Computed properties of V4MoGe3 (I4/mcm)

This crystal was built from Nb4MoGe3 (I4/mcm) by replacing Nb by V.

The geometry is from r2SCAN (500 eV cutoff) under symmetry constraints. Values from the hybrid HSE06 and PBEsol follow a separate relaxation.

Computing times, on virtual CPUs of a shared AMD EPYC server
Method | k-points | One run
r2SCAN | 7×7×7 | 99 s on 1 CPU
PBEsol | 7×7×7 | 74 s on 1 CPU
HSE06 | 7×7×7 | 48 s on 16 CPUs
One run is the wall time to compute the 16-atom cell from scratch, at fixed geometry with those k-points, plus any analysis of its bands, orbitals and charges, which differs between methods.

HSE06 tends to make a metal's bands too wide and its moments too large, so a GGA is often nearer to measurement. The density of states is a broadened average over interpolated bands, and can be 20% or more from the value at the Fermi level itself.

Property | r2SCAN | HSE06 | PBEsol
Formation energy (eV/atom) | −0.338 | −0.371 | −0.375
Volume per atom (Å³) | 14.00 | 13.77 | 13.78
Bulk modulus (GPa) | 196 | n/a | 199
Density of states within 0.4 eV of E_F (states/eV per atom) | 0.68 | 0.45 | 0.72
Shear modulus (GPa) | 113 | n/a | 116
Debye temperature from elasticity (K) | 527 | n/a | 533

It has no band gap in r2SCAN, and the states at the Fermi level are mainly V d. It has none in HSE06 either.

At 0 K, PBEsol finds no imaginary vibration at the zone centre.

The crystal is tetragonal (I4/mcm). Its primitive cell in POSCAR format:
V4MoGe3
1.0
-4.7772 4.7772 2.4545
4.7772 -4.7772 2.4545
4.7772 4.7772 -2.4545
Ge V Mo
6 8 2
Direct
0.75 0.75 0
0.25 0.25 0
0.172 0.672 0.844
0.828 0.328 0.156
0.672 0.828 0.5
0.328 0.172 0.5
0.729 0.5725 0.3015
0.271 0.4275 0.6985
0.5725 0.271 0.8435
0.4275 0.729 0.1565
0.771 0.0725 0.8435
0.229 0.9275 0.1565
0.9275 0.771 0.6985
0.0725 0.229 0.3015
0.25 0.75 0.5
0.75 0.25 0.5